Relaxed structures: ZrGeSi2O8

Hydrostatic pressure was applied to ZrGeSi2O8. The atoms and the lattice relaxed at each pressure.

ZrGeSi2O8 (P3), at 2 GPa, relaxed in r2SCAN (VASP):
{"group": "P3", "cell": {"a": 5.109, "c": 9.279}, "sites": [["Ge", "1a", 0, 0, 0.9341], ["O", "1a", 0, 0, 0.7497], ["O", "1c", "2/3", "1/3", 0.2251], ["O", "3d", 0.2963, 0.2951, 0.5151], ["O", "3d", 0.3471, 0.0597, 0.9936], ["Si", "1a", 0, 0, 0.5777], ["Si", "1c", "2/3", "1/3", 0.0519], ["Zr", "1c", "2/3", "1/3", 0.4356]]}

ZrGeSi2O8 (P3), at 2 GPa, relaxed in PBE (GPAW):
{"group": "P3", "cell": {"a": 5.169, "c": 9.349}, "sites": [["Ge", "1a", 0, 0, 0.9356], ["O", "1a", 0, 0, 0.7493], ["O", "1c", "2/3", "1/3", 0.227], ["O", "3d", 0.2995, 0.2931, 0.5134], ["O", "3d", 0.3481, 0.0542, 0.9945], ["Si", "1a", 0, 0, 0.5762], ["Si", "1c", "2/3", "1/3", 0.0529], ["Zr", "1c", "2/3", "1/3", 0.4357]]}

ZrGeSi2O8 (P3), at 4 GPa, relaxed in r2SCAN (VASP):
{"group": "P3", "cell": {"a": 4.995, "c": 9.258}, "sites": [["Ge", "1a", 0, 0, 0.934], ["O", "1a", 0, 0, 0.7498], ["O", "1c", "2/3", "1/3", 0.2251], ["O", "3d", 0.0136, 0.7055, 0.5149], ["O", "3d", 0.3478, 0.0434, 0.9936], ["Si", "1a", 0, 0, 0.578], ["Si", "1c", "2/3", "1/3", 0.0523], ["Zr", "1c", "2/3", "1/3", 0.4352]]}

ZrGeSi2O8 (P3), at 4 GPa, relaxed in PBE (GPAW):
{"group": "P3", "cell": {"a": 5.049, "c": 9.322}, "sites": [["Ge", "1a", 0, 0, 0.9354], ["O", "1a", 0, 0, 0.7493], ["O", "1c", "2/3", "1/3", 0.2272], ["O", "3d", 0.0095, 0.7024, 0.5131], ["O", "3d", 0.3488, 0.0382, 0.9946], ["Si", "1a", 0, 0, 0.5764], ["Si", "1c", "2/3", "1/3", 0.0532], ["Zr", "1c", "2/3", "1/3", 0.4354]]}

ZrGeSi2O8 (P3), at 8 GPa, relaxed in r2SCAN (VASP):
{"group": "P3", "cell": {"a": 4.854, "c": 9.202}, "sites": [["Ge", "1a", 0, 0, 0.9342], ["O", "1a", 0, 0, 0.7501], ["O", "1c", "2/3", "1/3", 0.2252], ["O", "3d", 0.0308, 0.7083, 0.5146], ["O", "3d", 0.3487, 0.0248, 0.9936], ["Si", "1a", 0, 0, 0.5784], ["Si", "1c", "2/3", "1/3", 0.0525], ["Zr", "1c", "2/3", "1/3", 0.435]]}

ZrGeSi2O8 (P3), at 8 GPa, relaxed in PBE (GPAW):
{"group": "P3", "cell": {"a": 4.9, "c": 9.257}, "sites": [["Ge", "1a", 0, 0, 0.9356], ["O", "1a", 0, 0, 0.7494], ["O", "1c", "2/3", "1/3", 0.2275], ["O", "3d", 0.0282, 0.7052, 0.5127], ["O", "3d", 0.3498, 0.0195, 0.9947], ["Si", "1a", 0, 0, 0.5765], ["Si", "1c", "2/3", "1/3", 0.0535], ["Zr", "1c", "2/3", "1/3", 0.4354]]}
